Relaxed structures: Ni3Ag3Sn2

In Ni3Ag3Sn2 at 20 GPa, every Sn atom was replaced by Al or In. Each began in the structure of Ni3Ag3Sn2, and the atoms and the lattice relaxed at 20 GPa within its symmetry.

Ni3Ag3Al2 (R3m), at 20 GPa, relaxed in PBEsol:
{"group": "R3m", "cell": {"a": 4.097, "c": 20.249}, "sites": [["Ag", "3a", 0, 0, 0.37], ["Ag", "3a", 0, 0, 0.751], ["Ag", "3a", 0, 0, 0.8784], ["Al", "3a", 0, 0, 0.5011], ["Al", "3a", 0, 0, 0.9985], ["Ni", "3a", 0, 0, 0.1304], ["Ni", "3a", 0, 0, 0.2489], ["Ni", "3a", 0, 0, 0.6217]]}

Ni3Ag3In2 (R3m), at 20 GPa, relaxed in PBEsol:
{"group": "R3m", "cell": {"a": 4.244, "c": 20.825}, "sites": [["Ag", "3a", 0, 0, 0.1225], ["Ag", "3a", 0, 0, 0.2494], ["Ag", "3a", 0, 0, 0.6284], ["In", "3a", 0, 0, 0.0007], ["In", "3a", 0, 0, 0.4993], ["Ni", "3a", 0, 0, 0.3777], ["Ni", "3a", 0, 0, 0.7509], ["Ni", "3a", 0, 0, 0.8709]]}
